Relaxed structures: Ge2Te3

The amount of Al in a sheet of Ge2Te3 was varied, by putting it in place of one Ge atom (4-fold site) in cells of 70, 40 and 10 atoms. In each cell the atoms and the in-plane lattice relaxed.

A sheet of Ge2Te3, relaxed in r2SCAN (our DFT code):
10
Lattice="6.9637 0 0 -3.4818 6.0307 0 0 0 16.918" pbc="T T F"
Te 4.473 0 6.572
Te 1.245 2.157 6.572
Te -2.237 3.874 6.572
Ge 0 0 7.25
Ge 3.482 2.01 8.459
Ge 0 4.02 8.459
Ge 0 0 9.668
Te 2.49 0 10.346
Te -1.245 2.157 10.346
Te 2.237 3.874 10.346

A sheet of Ge2Te3, relaxed in PBEsol (our DFT code):
10
Lattice="6.8426 0 0 -3.4213 5.9259 0 0 0 16.918" pbc="T T F"
Te 4.349 0 6.561
Te 1.247 2.16 6.561
Te -2.174 3.766 6.561
Ge 0 0 7.248
Ge 3.421 1.975 8.459
Ge 0 3.951 8.459
Ge 0 0 9.67
Te 2.494 0 10.357
Te -1.247 2.16 10.357
Te 2.174 3.766 10.357

A sheet of Ge2Te3, relaxed in BLYP (Quantum ESPRESSO):
10
Lattice="7.2493 0 0 -3.6247 6.2781 0 0 0 16.918" pbc="T T F"
Te 4.685 0 6.509
Te 1.282 2.221 6.509
Te -2.343 4.057 6.509
Ge 0 0 7.201
Ge 3.625 2.093 8.459
Ge 0 4.185 8.459
Ge 0 0 9.717
Te 2.564 0 10.409
Te -1.282 2.221 10.409
Te 2.343 4.057 10.409

A sheet of Ge2Te3, relaxed in MS-PBEl (VASP):
10
Lattice="6.9167 0 0 -3.4583 5.99 0 0 0 16.918" pbc="T T F"
Te 4.417 0 6.564
Te 1.25 2.165 6.564
Te -2.209 3.825 6.564
Ge 0 0 7.255
Ge 3.458 1.997 8.459
Ge 0 3.993 8.459
Ge 0 0 9.663
Te 2.5 0 10.354
Te -1.25 2.165 10.354
Te 2.209 3.825 10.354

A sheet of Ge2Te3, relaxed in rSCAN (GPAW):
10
Lattice="6.9523 0 0 -3.4762 6.0209 0 0 0 16.918" pbc="T T F"
Te 4.464 0 6.575
Te 1.244 2.155 6.575
Te -2.232 3.866 6.575
Ge 0 0 7.249
Ge 3.476 2.007 8.459
Ge 0 4.014 8.459
Ge 0 0 9.669
Te 2.489 0 10.343
Te -1.244 2.155 10.343
Te 2.232 3.866 10.343

Al substituting for Ge (4-fold site) in a sheet of Ge2Te3, 3.57% Al, relaxed in r2SCAN (our DFT code):
70
Lattice="-17.4034 6.0287 0 3.4807 -18.0861 0 0 0 16.918" pbc="T T F"
Te -2.218 -15.94 6.578
Te -5.72 -14.216 6.555
Te 1.252 -14.228 6.577
Te -9.468 -12.057 6.577
Te -2.486 -12.068 6.551
Te -12.687 -9.918 6.61
Te -5.728 -9.899 6.551
Te 1.249 -9.903 6.555
Te -9.214 -8.195 6.578
Te -2.228 -8.176 6.551
Te -12.944 -6.041 6.58
Te -5.971 -6.024 6.555
Te 0.991 -6.009 6.578
Te -9.203 -3.875 6.558
Te -2.227 -3.859 6.577
Te -5.7 -2.16 6.58
Te -12.677 -2.149 6.558
Te -9.445 -0.004 6.558
Te -2.471 0 6.61
Te -12.682 2.173 6.58
Te -16.168 3.889 6.61
Ge -6.97 -12.059 7.226
Ge 0.005 -12.064 7.226
Ge -10.451 -6.031 7.241
Ge -3.478 -6.021 7.226
Ge -13.92 0.009 7.241
Ge -6.955 -0.007 7.241
Ge 0 0 7.413
Ge -3.472 -14.067 8.435
Ge -3.481 -10.048 8.433
Ge -6.966 -8.046 8.435
Ge -0.005 -8.031 8.435
Ge -13.925 -4.022 8.444
Ge -6.957 -4.02 8.444
Ge -10.442 -2.01 8.441
Ge -10.444 2.013 8.444
Ge 0.031 -16.092 8.487
Ge -10.471 -10.067 8.487
Ge -13.926 -8.069 8.487
Ge -0.002 -3.985 8.487
Ge -3.452 -1.997 8.487
Ge -13.948 4.038 8.487
Ge -6.961 -12.056 9.649
Ge -0.002 -12.058 9.649
Ge -3.48 -6.03 9.649
Ge -10.45 -6.03 9.665
Ge -13.92 0.007 9.665
Ge -6.956 -0.006 9.665
Al 0 0 9.881
Te -1.272 -14.205 10.317
Te -4.468 -12.063 10.317
Te -8.185 -9.882 10.317
Te -1.242 -9.895 10.317
Te -4.732 -8.186 10.317
Te -0.985 -6.056 10.317
Te -14.911 -6.001 10.322
Te -7.954 -6.031 10.323
Te -11.698 -3.875 10.334
Te -4.751 -3.885 10.322
Te -15.169 -2.154 10.323
Te -8.199 -2.165 10.334
Te -11.429 0.011 10.334
Te -8.204 2.156 10.323
Te -11.664 3.857 10.322
Te 2.208 -15.882 10.37
Te -11.378 -12.057 10.37
Te -11.688 -8.186 10.362
Te -1.272 -2.204 10.37
Te -4.47 0 10.362
Te -15.168 2.158 10.362

Al substituting for Ge (4-fold site) in a sheet of Ge2Te3, 3.57% Al, relaxed in PBEsol (our DFT code):
70
Lattice="-17.0516 5.9068 0 3.4103 -17.7205 0 0 0 16.918" pbc="T T F"
Te -2.145 -15.576 6.547
Te -5.585 -13.975 6.528
Te -2.481 -11.82 6.523
Te -5.586 -9.662 6.523
Te 1.254 -9.662 6.528
Te -9.007 -8.075 6.547
Te -2.164 -8.052 6.523
Te -5.901 -5.896 6.528
Te 0.921 -5.883 6.547
Te -8.996 -3.749 6.54
Te -12.39 -2.148 6.54
Te -9.307 -0.01 6.54
Te 1.256 -13.99 6.555
Te -9.334 -11.813 6.555
Te -12.407 -9.679 6.584
Te -12.736 -5.921 6.555
Te -2.153 -3.731 6.555
Te -5.556 -2.163 6.555
Te -2.466 0.002 6.584
Te -12.401 2.177 6.555
Te -15.82 3.771 6.584
Ge -6.833 -11.817 7.227
Ge 0.009 -11.823 7.227
Ge -10.242 -5.911 7.24
Ge -3.407 -5.895 7.227
Ge -13.64 0.011 7.24
Ge -6.812 -0.007 7.24
Ge 0 0 7.431
Ge -3.406 -13.782 8.422
Ge -3.41 -9.845 8.422
Ge -6.822 -7.879 8.422
Ge -0.002 -7.873 8.422
Ge -13.644 -3.939 8.44
Ge -6.818 -3.939 8.44
Ge -10.231 1.972 8.44
Ge 0.024 -15.769 8.486
Ge -10.258 -9.856 8.486
Ge -13.642 -7.906 8.487
Ge 0.004 -3.908 8.486
Ge -10.231 -1.969 8.454
Ge -3.384 -1.954 8.487
Ge -13.667 3.954 8.487
Ge -6.826 -11.811 9.654
Ge 0 -11.82 9.654
Ge -10.237 -5.911 9.668
Ge -3.405 -5.904 9.654
Ge -13.642 0.007 9.668
Ge -6.814 -0.003 9.668
Al 0 0 9.898
Te -1.282 -13.963 10.34
Te -4.326 -11.818 10.333
Te -1.244 -9.652 10.333
Te -8.041 -9.629 10.34
Te -4.661 -8.065 10.333
Te -14.555 -5.879 10.346
Te -7.738 -5.912 10.344
Te -0.908 -5.942 10.34
Te -4.683 -3.759 10.346
Te -14.892 -2.157 10.344
Te -8.063 2.162 10.344
Te -11.455 3.731 10.346
Te 2.137 -15.519 10.407
Te -11.098 -11.812 10.407
Te -11.476 -8.063 10.394
Te -11.486 -3.753 10.357
Te -8.058 -2.164 10.357
Te -1.27 -2.203 10.407
Te -11.149 0.01 10.357
Te -4.33 0 10.394
Te -14.886 2.157 10.394

Al substituting for Ge (4-fold site) in a sheet of Ge2Te3, 6.25% Al, relaxed in r2SCAN (our DFT code):
40
Lattice="13.9078 0 0 -6.9539 12.0445 0 0 0 16.918" pbc="T T F"
Te 4.46 0 6.565
Te 11.437 0 6.593
Te 1.235 2.14 6.593
Te 8.209 2.16 6.566
Te -2.23 3.862 6.565
Te 4.72 3.855 6.566
Te 0.978 6.015 6.566
Te 7.932 6.029 6.566
Te -2.234 8.19 6.566
Te 4.724 8.182 6.565
Te -5.718 9.905 6.593
Te 1.255 9.884 6.566
Ge 6.959 0 7.222
Ge -3.479 6.026 7.222
Ge 3.475 6.018 7.222
Ge 0 0 7.396
Ge 6.954 4.015 8.434
Ge 0 8.03 8.434
Ge 3.449 1.987 8.471
Ge 10.462 1.993 8.471
Ge -0.003 3.98 8.471
Ge 6.95 8.064 8.471
Ge -3.505 10.057 8.471
Ge 3.508 10.051 8.471
Ge 6.961 0 9.643
Ge -3.48 6.028 9.643
Ge 3.474 6.016 9.643
Al 0 0 9.862
Te 9.444 0 10.349
Te 5.735 2.174 10.305
Te 2.232 3.866 10.349
Te 9.157 3.879 10.305
Te 5.97 5.991 10.305
Te -0.984 6.054 10.305
Te -4.722 8.178 10.349
Te 2.203 8.165 10.305
Te -1.219 9.87 10.305
Te 2.545 0 10.356
Te -1.273 2.204 10.356
Te 5.681 9.84 10.356

Al substituting for Ge (4-fold site) in a sheet of Ge2Te3, 6.25% Al, relaxed in PBEsol (our DFT code):
40
Lattice="13.654 0 0 -6.827 11.8247 0 0 0 16.918" pbc="T T F"
Te 8.093 2.155 6.543
Te 4.647 3.739 6.543
Te 0.914 5.893 6.543
Te 7.741 5.931 6.543
Te -2.18 8.086 6.543
Te 1.266 9.67 6.543
Te 4.331 0 6.551
Te 11.188 0 6.578
Te 1.233 2.135 6.578
Te -2.165 3.75 6.551
Te 4.662 8.074 6.551
Te -5.594 9.69 6.578
Ge 6.833 0 7.225
Ge -3.416 5.917 7.225
Ge 3.411 5.907 7.225
Ge 0 0 7.419
Ge 6.827 3.942 8.411
Ge 0 7.883 8.411
Ge 3.389 1.958 8.469
Ge 10.264 1.956 8.469
Ge 0.001 3.913 8.469
Ge 6.828 7.911 8.469
Ge -3.438 9.867 8.469
Ge 3.437 9.869 8.469
Ge 6.83 0 9.65
Ge -3.415 5.915 9.65
Ge 3.412 5.91 9.65
Al 0 0 9.884
Te 5.609 2.184 10.318
Te 8.958 3.765 10.318
Te -0.913 5.949 10.318
Te 5.914 5.875 10.318
Te 2.131 8.06 10.318
Te -1.218 9.64 10.318
Te 2.545 0 10.38
Te 9.317 0 10.367
Te -1.273 2.204 10.38
Te 2.169 3.756 10.367
Te -4.658 8.068 10.367
Te 5.554 9.62 10.38

Al substituting for Ge (4-fold site) in a sheet of Ge2Te3, 25% Al, relaxed in r2SCAN (our DFT code):
10
Lattice="6.9602 0 0 -3.4801 6.0277 0 0 0 16.918" pbc="T T F"
Te 4.467 0 6.579
Te 1.247 2.159 6.579
Te -2.234 3.869 6.579
Ge 0 0 7.325
Ge 3.48 2.009 8.464
Ge 0 4.018 8.464
Al 0 0 9.792
Te 2.554 0 10.269
Te -1.277 2.212 10.269
Te 2.203 3.816 10.269

Al substituting for Ge (4-fold site) in a sheet of Ge2Te3, 25% Al, relaxed in PBEsol (our DFT code):
10
Lattice="6.8374 0 0 -3.4187 5.9213 0 0 0 16.918" pbc="T T F"
Te 4.349 0 6.558
Te 1.244 2.155 6.558
Te -2.175 3.767 6.558
Ge 0 0 7.344
Ge 3.419 1.974 8.446
Ge 0 3.948 8.446
Al 0 0 9.816
Te 2.553 0 10.289
Te -1.277 2.211 10.289
Te 2.142 3.71 10.289

Al substituting for Ge (4-fold site) in a sheet of Ge2Te3, 25% Al, relaxed in BLYP (Quantum ESPRESSO):
10
Lattice="7.2178 0 0 -3.6089 6.2508 0 0 0 16.918" pbc="T T F"
Te 4.656 0 6.5
Te 1.281 2.218 6.5
Te -2.328 4.032 6.5
Ge 0 0 7.269
Ge 3.609 2.084 8.478
Ge 0 4.167 8.478
Al 0 0 9.828
Te 2.594 0 10.346
Te -1.297 2.247 10.346
Te 2.312 4.004 10.346

Al substituting for Ge (4-fold site) in a sheet of Ge2Te3, 25% Al, relaxed in MS-PBEl (VASP):
10
Lattice="6.9146 0 0 -3.4573 5.9882 0 0 0 16.918" pbc="T T F"
Te 4.416 0 6.561
Te 1.249 2.164 6.561
Te -2.208 3.824 6.561
Ge 0 0 7.337
Ge 3.457 1.996 8.459
Ge 0 3.992 8.459
Al 0 0 9.802
Te 2.567 0 10.284
Te -1.283 2.223 10.284
Te 2.174 3.765 10.284

Al substituting for Ge (4-fold site) in a sheet of Ge2Te3, 25% Al, relaxed in rSCAN (GPAW):
10
Lattice="6.948 0 0 -3.474 6.0172 0 0 0 16.918" pbc="T T F"
Te 4.458 0 6.58
Te 1.245 2.156 6.58
Te -2.229 3.861 6.58
Ge 0 0 7.327
Ge 3.474 2.006 8.463
Ge 0 4.011 8.463
Al 0 0 9.797
Te 2.554 0 10.267
Te -1.277 2.212 10.267
Te 2.197 3.805 10.267
